Relaxed structures: Sr4CoAu

In Sr4CoAu, every Co atom was replaced by Ni, Zn or Pt. Each began in the structure of Sr4CoAu, and the atoms and the lattice relaxed within its symmetry.

Sr4CoAu (P4/mmm), spin-polarized, relaxed in rev-vdW-DF2 (VASP):
{"group": "P4/mmm", "cell": {"a": 5.21, "c": 7.431}, "sites": [["Au", "1d", 0.5, 0.5, 0.5], ["Co", "1a", 0, 0, 0], ["Sr", "4i", 0, 0.5, 0.2382]]}

Sr4CoAu (P4/mmm), spin-polarized, relaxed in r2SCAN+rVV10 (our DFT code):
{"group": "P4/mmm", "cell": {"a": 5.37, "c": 7.633}, "sites": [["Au", "1d", 0.5, 0.5, 0.5], ["Co", "1a", 0, 0, 0], ["Sr", "4i", 0, 0.5, 0.2532]]}

Sr4CoAu (P4/mmm), spin-polarized, relaxed in HSE06 (our DFT code):
{"group": "P4/mmm", "cell": {"a": 5.508, "c": 7.864}, "sites": [["Au", "1d", 0.5, 0.5, 0.5], ["Co", "1a", 0, 0, 0], ["Sr", "4i", 0, 0.5, 0.2548]]}

Sr4NiAu (P4/mmm), unstable to distortion according to a learned potential, relaxed in PBEsol (our DFT code):
{"group": "P4/mmm", "cell": {"a": 5.222, "c": 7.402}, "sites": [["Au", "1d", 0.5, 0.5, 0.5], ["Ni", "1a", 0, 0, 0], ["Sr", "4i", 0, 0.5, 0.2428]]}

Sr4NiAu (P4/mmm), unstable to distortion according to a learned potential, relaxed in rev-vdW-DF2 (VASP):
{"group": "P4/mmm", "cell": {"a": 5.263, "c": 7.462}, "sites": [["Au", "1d", 0.5, 0.5, 0.5], ["Ni", "1a", 0, 0, 0], ["Sr", "4i", 0, 0.5, 0.2429]]}

Sr4NiAu (P4/mmm), unstable to distortion according to a learned potential, relaxed in r2SCAN+rVV10 (our DFT code):
{"group": "P4/mmm", "cell": {"a": 5.258, "c": 7.446}, "sites": [["Au", "1d", 0.5, 0.5, 0.5], ["Ni", "1a", 0, 0, 0], ["Sr", "4i", 0, 0.5, 0.2429]]}

Sr4NiAu (P4/mmm), unstable to distortion according to a learned potential, relaxed in HSE06 (our DFT code):
{"group": "P4/mmm", "cell": {"a": 5.353, "c": 7.585}, "sites": [["Au", "1d", 0.5, 0.5, 0.5], ["Ni", "1a", 0, 0, 0], ["Sr", "4i", 0, 0.5, 0.243]]}

Sr4ZnAu (P4/mmm), relaxed in rev-vdW-DF2 (VASP):
{"group": "P4/mmm", "cell": {"a": 5.42, "c": 7.649}, "sites": [["Au", "1d", 0.5, 0.5, 0.5], ["Sr", "4i", 0, 0.5, 0.2524], ["Zn", "1a", 0, 0, 0]]}

Sr4ZnAu (P4/mmm), relaxed in r2SCAN+rVV10 (our DFT code):
{"group": "P4/mmm", "cell": {"a": 5.422, "c": 7.633}, "sites": [["Au", "1d", 0.5, 0.5, 0.5], ["Sr", "4i", 0, 0.5, 0.2519], ["Zn", "1a", 0, 0, 0]]}

Sr4ZnAu (P4/mmm), relaxed in HSE06 (our DFT code):
{"group": "P4/mmm", "cell": {"a": 5.566, "c": 7.824}, "sites": [["Au", "1d", 0.5, 0.5, 0.5], ["Sr", "4i", 0, 0.5, 0.2527], ["Zn", "1a", 0, 0, 0]]}

Sr4PtAu (P4/mmm), relaxed in rev-vdW-DF2 (VASP):
{"group": "P4/mmm", "cell": {"a": 5.271, "c": 7.472}, "sites": [["Au", "1d", 0.5, 0.5, 0.5], ["Pt", "1a", 0, 0, 0], ["Sr", "4i", 0, 0.5, 0.2428]]}

Sr4PtAu (P4/mmm), relaxed in r2SCAN+rVV10 (our DFT code):
{"group": "P4/mmm", "cell": {"a": 5.259, "c": 7.448}, "sites": [["Au", "1d", 0.5, 0.5, 0.5], ["Pt", "1a", 0, 0, 0], ["Sr", "4i", 0, 0.5, 0.2429]]}

Sr4PtAu (P4/mmm), relaxed in HSE06 (our DFT code):
{"group": "P4/mmm", "cell": {"a": 5.347, "c": 7.581}, "sites": [["Au", "1d", 0.5, 0.5, 0.5], ["Pt", "1a", 0, 0, 0], ["Sr", "4i", 0, 0.5, 0.2417]]}
